SrCaCr4O8 (Immm)

The starting structure is that of BaCaGa4O8 (Imm2), with Ga replaced by Cr, and Ba replaced by Sr.

VASP relaxed the atoms and the lattice in PBE+U, with PBE PAW potentials (O, Ca_pv, Cr_pv, Sr_sv), a 520 eV cutoff, Gaussian smearing of 0.05 eV, U = 3.7 eV on Cr d and 6×6×6 k-points along the computed cell's own vectors. r2SCAN was run once at that geometry, with no U, from the same starting spins. Its potential for Cr has the 3p shell in the core. The spins are collinear and spin–orbit coupling is left out, so no moment has an orbital part. An atom's moment is the part within a sphere round it, so the atoms' moments needn't add up to the cell's. In a test, such moments on V to Ni lay typically 0.2 to 0.4 μB from measured ordered moments. In a test, a search of spin orders like the one below ended with antiparallel spins for three in four known antiferromagnets, and with parallel ones for seven in eight ferromagnets.

Computing times, on virtual CPUs of a shared server
Method | k-points | Work | Runs | Total CPU time
PBE+U (VASP) | 6×6×6 | 1 cell of 14 atoms, relaxed | 6 | 5.4 h
r2SCAN (VASP) | 6×6×6 | 1 cell of 14 atoms, fixed geometry | 1 | 49 min
A total includes any relaxation, mostly from another method's geometry, and further runs for band edges, spin states, other properties or references, whose cells and meshes can differ.

The atoms moved far, or the cell changed much in shape, as it relaxed. So its bonds may not be those of the starting structure. The PBE+U formation energy is against the pure elements, each relaxed by the same method but with no U on Cr. It includes the fitted corrections of Wang et al. (2021) that the Materials Project uses: −0.687 eV for each O and −1.999 eV for each Cr. In a test on known compounds, such values lay typically 0.05 eV per atom from measured enthalpies, and over 0.18 in one case of ten. It doesn't show whether the crystal is stable against other compounds.

The crystal is orthorhombic (Immm). Its 14-atom cell in extended XYZ format, in Å:
14
Lattice="-4.0835 5.959 1.9482 4.0835 -5.959 1.9482 4.0835 5.959 -1.9482" pbc="T T T"
O 1.847 2.062 0.145
O 2.236 3.897 2.093
O 2.467 5.959 0.145
O 1.616 0 2.093
O -2.236 3.897 2.093
O 6.32 2.062 0.145
O 0 4.574 0.145
O 0 7.344 0.145
Ca 4.083 0 0.145
Cr 1.841 7.841 0.145
Cr 1.841 4.076 0.145
Cr 2.243 -1.882 2.093
Cr 2.243 1.882 2.093
Sr 0 0 0.145

Spin moments in μB, in the same order of atoms:
PBE+U: −0.02 −0.02 0.00 0.00 −0.02 −0.02 −0.04 −0.04 0.02 2.95 2.95 2.95 2.95 0.01
r2SCAN: 0.01 0.01 0.02 0.02 0.01 0.01 −0.02 −0.02 0.02 2.89 2.89 2.89 2.89 0.01

Property | Method and value
Net spin moment of the 14-atom cell | PBE+U gives 12.00 μB, r2SCAN gives 11.99 μB
Formation energy | PBE+U gives −2.470 eV/atom
Volume | PBE+U gives 13.54 Å³ per atom

In PBE+U the state given has parallel spins, and a gap at the computed k-points. Its spins started with sizes of 4 μB on Cr. The crystal was first relaxed from a start with parallel spins, and two other patterns of signs were then tried at that geometry. The first state is the one given. The nearest other had antiparallel spins that cancel, and lay 7 meV per atom of Cr above it. So small a difference leaves the true order open. The relaxation kept the symmetry of the atoms and their starting spins. Any distortions of under 0.02 Å were then averaged out. The crystal started in the space group Imm2 and ended in Immm.